Relaxed structures: RhAu2Bi4

One point defect at a time was put into RhAu2Bi4: Rh vacancy; Au-on-Rh antisite; Bi vacancy (site 1 of 3). The perfect cell has 28 atoms. Its lattice was held, and the atoms relaxed.

RhAu2Bi4 (C2/m), relaxed in r2SCAN:
{"group": "C2/m", "cell": {"a": 10.595, "b": 8.81, "c": 9.118, "beta": 123.88}, "sites": [["Au", "2a", 0, 0, 0], ["Au", "2c", 0, 0, 0.5], ["Au", "4e", 0.25, 0.25, 0], ["Bi", "4i", 0.1383, 0.5, 0.7212], ["Bi", "4i", 0.2114, 0.5, 0.1673], ["Bi", "8j", 0.0804, 0.2025, 0.3084], ["Rh", "4i", 0.1808, 0.5, 0.4489]]}

A neutral Rh vacancy in RhAu2Bi4 (C2/m), 28-atom cell, relaxed in r2SCAN:
27
Lattice="0 8.8096 0 -5.1046 0 7.5549 5.4906 0 7.5848" pbc="T T T"
Bi -0.763 1.818 2.439
Bi -0.763 6.991 2.439
Rh -0.299 4.405 3.563
Au 2.739 4.405 3.826
Bi 3.036 0 5.206
Bi 1.029 2.638 5.451
Bi -2.221 4.405 5.54
Bi 1.029 6.172 5.451
Bi -1.115 0 6.152
Bi 4.126 4.405 6.362
Au 5.004 0 7.405
Au -2.409 2.209 7.481
Au -2.409 6.601 7.481
Au 3.025 2.171 7.692
Au 0.342 4.405 7.668
Au 3.025 6.638 7.692
Bi 1.518 0 8.709
Bi -3.718 4.405 8.859
Bi -2.75 0 9.301
Bi 2.685 4.405 9.84
Bi -0.55 2.645 9.9
Bi -0.55 6.165 9.9
Rh -0.225 0 10.803
Au 2.854 0 11.316
Rh 0.745 4.405 11.806
Bi 1.046 1.763 12.761
Bi 1.046 7.047 12.761

A neutral Au-on-Rh antisite in RhAu2Bi4 (C2/m), 28-atom cell, relaxed in r2SCAN:
28
Lattice="0 8.8096 0 -5.1046 0 7.5549 5.4906 0 7.5848" pbc="T T T"
Bi -0.845 1.844 2.286
Bi -0.845 6.966 2.286
Rh -0.372 4.405 3.467
Au 2.737 4.405 3.829
Au 0.715 0 4.167
Bi 0.929 2.688 5.337
Bi 0.929 6.121 5.337
Bi -2.219 4.405 5.514
Bi 3.372 0 5.582
Bi -1.255 0 6.262
Bi 4.15 4.405 6.367
Au -2.469 2.226 7.544
Au -2.469 6.583 7.544
Au -5.067 0 7.573
Au 2.831 2.229 7.586
Au 0.247 4.405 7.644
Au 2.831 6.58 7.586
Bi 1.483 0 8.705
Bi -3.753 4.405 8.851
Bi -2.65 0 9.504
Bi 2.577 4.405 9.757
Bi -0.569 2.64 9.923
Bi -0.569 6.17 9.923
Rh -0.184 0 10.864
Au 2.87 0 11.265
Rh 0.741 4.405 11.789
Bi 1.129 1.79 12.732
Bi 1.129 7.019 12.732

A neutral Bi vacancy (site 1 of 3) in RhAu2Bi4 (C2/m), 28-atom cell, relaxed in r2SCAN:
27
Lattice="0 8.8096 0 -5.1046 0 7.5549 5.4906 0 7.5848" pbc="T T T"
Bi -0.854 1.918 2.352
Bi -0.854 6.891 2.352
Rh -0.254 4.405 3.507
Rh 0.605 0 3.758
Au -2.32 0 3.947
Au 2.609 4.405 3.982
Bi 3.1 0 4.822
Bi 0.791 2.4 5.335
Bi 0.791 6.409 5.335
Bi -2.109 4.405 5.452
Bi 4.058 4.405 6.426
Au 4.923 0 7.336
Au 2.875 2.04 7.526
Au 2.875 6.77 7.526
Au -1.997 2.31 7.586
Au -1.997 6.499 7.586
Au 0.011 4.405 7.879
Bi 1.089 0 8.42
Bi -3.201 0 8.806
Bi -3.676 4.405 8.912
Bi 2.442 4.405 9.735
Bi -0.56 2.525 10.237
Bi -0.56 6.285 10.237
Rh 0.379 0 11.034
Rh 0.776 4.405 11.92
Bi 1.358 1.804 13.014
Bi 1.358 7.006 13.014
